Relaxed structures: HfAl3

Biaxial strain was applied to HfAl3 in the (100) plane. Positive strain is tensile. The atoms and the rest of the lattice relaxed, so that the only stress is the imposed one.

HfAl3 (I4/mmm), +0.75% biaxial strain in the (100) plane, relaxed in r2SCAN (VASP):
{"group": "Immm", "cell": {"a": 3.957, "b": 4.003, "c": 17.182}, "sites": [["Al", "2b", 0, 0.5, 0.5], ["Al", "2d", 0, 0.5, 0], ["Al", "4i", 0, 0, 0.3752], ["Al", "4j", 0, 0.5, 0.25], ["Hf", "4i", 0, 0, 0.1196]]}

HfAl3 (I4/mmm), +0.75% biaxial strain in the (100) plane, relaxed in PBE (Quantum ESPRESSO):
{"group": "Immm", "cell": {"a": 3.983, "b": 4.029, "c": 17.32}, "sites": [["Al", "2b", 0, 0.5, 0.5], ["Al", "2d", 0, 0.5, 0], ["Al", "4i", 0, 0, 0.3755], ["Al", "4j", 0, 0.5, 0.2499], ["Hf", "4i", 0, 0, 0.1197]]}

HfAl3 (I4/mmm), +1.5% biaxial strain in the (100) plane, relaxed in r2SCAN (VASP):
{"group": "Immm", "cell": {"a": 3.942, "b": 4.033, "c": 17.31}, "sites": [["Al", "2b", 0, 0.5, 0.5], ["Al", "2d", 0, 0.5, 0], ["Al", "4i", 0, 0, 0.3754], ["Al", "4j", 0, 0.5, 0.2499], ["Hf", "4i", 0, 0, 0.1197]]}

HfAl3 (I4/mmm), +1.5% biaxial strain in the (100) plane, relaxed in PBE (Quantum ESPRESSO):
{"group": "Immm", "cell": {"a": 3.967, "b": 4.059, "c": 17.448}, "sites": [["Al", "2a", 0, 0, 0], ["Al", "2c", 0, 0, 0.5], ["Al", "4i", 0, 0, 0.2501], ["Al", "4j", 0, 0.5, 0.1243], ["Hf", "4j", 0, 0.5, 0.3802]]}

HfAl3 (I4/mmm), +2.25% biaxial strain in the (100) plane, relaxed in r2SCAN (VASP):
{"group": "Immm", "cell": {"a": 3.926, "b": 4.062, "c": 17.438}, "sites": [["Al", "2b", 0, 0.5, 0.5], ["Al", "2d", 0, 0.5, 0], ["Al", "4i", 0, 0, 0.3757], ["Al", "4j", 0, 0.5, 0.2499], ["Hf", "4i", 0, 0, 0.1197]]}

HfAl3 (I4/mmm), +2.25% biaxial strain in the (100) plane, relaxed in PBE (Quantum ESPRESSO):
{"group": "Immm", "cell": {"a": 3.951, "b": 4.089, "c": 17.577}, "sites": [["Al", "2a", 0, 0, 0], ["Al", "2c", 0, 0, 0.5], ["Al", "4i", 0, 0, 0.2502], ["Al", "4j", 0, 0.5, 0.1241], ["Hf", "4j", 0, 0.5, 0.3801]]}

HfAl3 (I4/mmm), +2.25% biaxial strain in the (100) plane, other dimensions held, relaxed in r2SCAN (VASP):
{"group": "Immm", "cell": {"a": 3.973, "b": 4.062, "c": 17.438}, "sites": [["Al", "2b", 0, 0.5, 0.5], ["Al", "2d", 0, 0.5, 0], ["Al", "4i", 0, 0, 0.3756], ["Al", "4j", 0, 0.5, 0.2499], ["Hf", "4i", 0, 0, 0.1196]]}

HfAl3 (I4/mmm), +2.25% biaxial strain in the (100) plane, other dimensions held, relaxed in PBE (Quantum ESPRESSO):
{"group": "Immm", "cell": {"a": 3.999, "b": 4.089, "c": 17.577}, "sites": [["Al", "2a", 0, 0, 0], ["Al", "2c", 0, 0, 0.5], ["Al", "4i", 0, 0, 0.2501], ["Al", "4j", 0, 0.5, 0.1241], ["Hf", "4j", 0, 0.5, 0.3803]]}
